Magnetic moments of NaCoPbO4 (Cmcm)

The starting structure is that of KPbVO4 (Pnma), with V replaced by Co, and K replaced by Na.

Method
VASP relaxed the atoms and the lattice in PBE+U, with PBE PAW potentials (O, Na_pv, Co, Pb_d), a 520 eV cutoff, Gaussian smearing of 0.05 eV, U = 3.32 eV on Co d and 3×4×2 k-points along the computed cell's own vectors. r2SCAN was run once at that geometry, with no U, from the same starting spins. The spins are collinear and spin–orbit coupling is left out, so no moment has an orbital part. An atom's moment is the part within a sphere round it, so the atoms' moments needn't add up to the cell's. In a test, such moments on V to Ni lay typically 0.2 to 0.4 μB from measured ordered moments. In a test, a search of spin orders like the one below ended with antiparallel spins for three in four known antiferromagnets, and with parallel ones for seven in eight ferromagnets.

Computing times, on virtual CPUs of a shared Intel Xeon server
Method | k-points | Work | Runs | Total CPU time
PBE+U (VASP) | 3×4×2 | 1 cell of 28 atoms, relaxed | 68 | 50 h
r2SCAN (VASP) | 3×4×2 | 1 cell of 28 atoms, fixed geometry | 1 | 57 min
A total includes any relaxation, mostly from another method's geometry, and further runs for band edges, spin states, other properties or references, whose cells and meshes can differ.

The atoms moved far, or the cell changed much in shape, as it relaxed. So its bonds may not be those of the starting structure. The PBE+U formation energy is against the pure elements, each relaxed by the same method but with no U on Co. It includes the fitted corrections of Wang et al. (2021) that the Materials Project uses: −0.687 eV for each O and −1.638 eV for each Co. In a test on known compounds, such values lay typically 0.05 eV per atom from measured enthalpies, and over 0.18 in one case of ten. It doesn't show whether the crystal is stable against other compounds.

Results
Property | Method and value
Net spin moment of the 28-atom cell | PBE+U gives 0.00 μB, r2SCAN gives 0.00 μB
Formation energy | PBE+U gives −1.398 eV/atom
Volume | PBE+U gives 14.01 Å³ per atom

In PBE+U the state given has antiparallel spins that cancel, and a gap at the computed k-points. Its spins started with sizes of 4 μB on Co. The crystal was first relaxed from a start with parallel spins, and two other patterns of signs were then tried at that geometry. The lower lay 59 meV per atom of Co below the first state, so it was relaxed in its turn and is the one given. The first had parallel spins, with a net moment of 16.39 μB for this cell. An order that wasn't tried may lie lower. The same was done from low starting moments on Co, which ended 83 meV per atom higher, with no moment on Co. The relaxation kept the symmetry of the atoms and their starting spins. Any distortions of under 0.02 Å were then averaged out. The crystal started in the space group Pnma and ended in Cmcm. That change may belong to this one state at 0 K, and need not be seen in a sample.

Structure
The crystal is orthorhombic (Cmcm). Its 28-atom cell in POSCAR format:
NaCoPbO4
1.0
7.1955 0 0
0 6.0119 0
0 0 9.0711
O Na Co Pb
16 4 4 4
Direct
0.0432 0.25 0.5179
0.9568 0.75 0.4821
0.5432 0.25 0.9821
0.4568 0.75 0.0179
0.5432 0.75 0.4821
0.4568 0.25 0.5179
0.0432 0.75 0.0179
0.9568 0.25 0.9821
0.75 0.4962 0.7146
0.25 0.9962 0.2854
0.25 0.0038 0.7854
0.75 0.5038 0.2146
0.25 0.5038 0.2854
0.75 0.0038 0.7146
0.75 0.9962 0.2146
0.25 0.4962 0.7854
0.75 0.25 0.4264
0.25 0.75 0.5736
0.25 0.25 0.0736
0.75 0.75 0.9264
0.75 0.75 0.5961
0.25 0.25 0.4039
0.25 0.75 0.9039
0.75 0.25 0.0961
0 0.75 0.25
0 0.25 0.75
0.5 0.75 0.25
0.5 0.25 0.75

Spin moments in μB, in the same order of atoms:
PBE+U: −0.24 0.24 0.24 −0.24 0.24 −0.24 −0.24 0.24 0.15 −0.15 −0.15 0.15 −0.15 0.15 0.15 −0.15 0.00 0.00 0.00 0.00 2.91 −2.91 −2.91 2.91 0.00 0.00 0.00 0.00
r2SCAN: −0.31 0.31 0.31 −0.31 0.31 −0.31 −0.31 0.31 0.19 −0.19 −0.19 0.19 −0.19 0.19 0.19 −0.19 0.00 0.00 0.00 0.00 2.89 −2.90 −2.90 2.89 0.00 0.00 0.00 0.00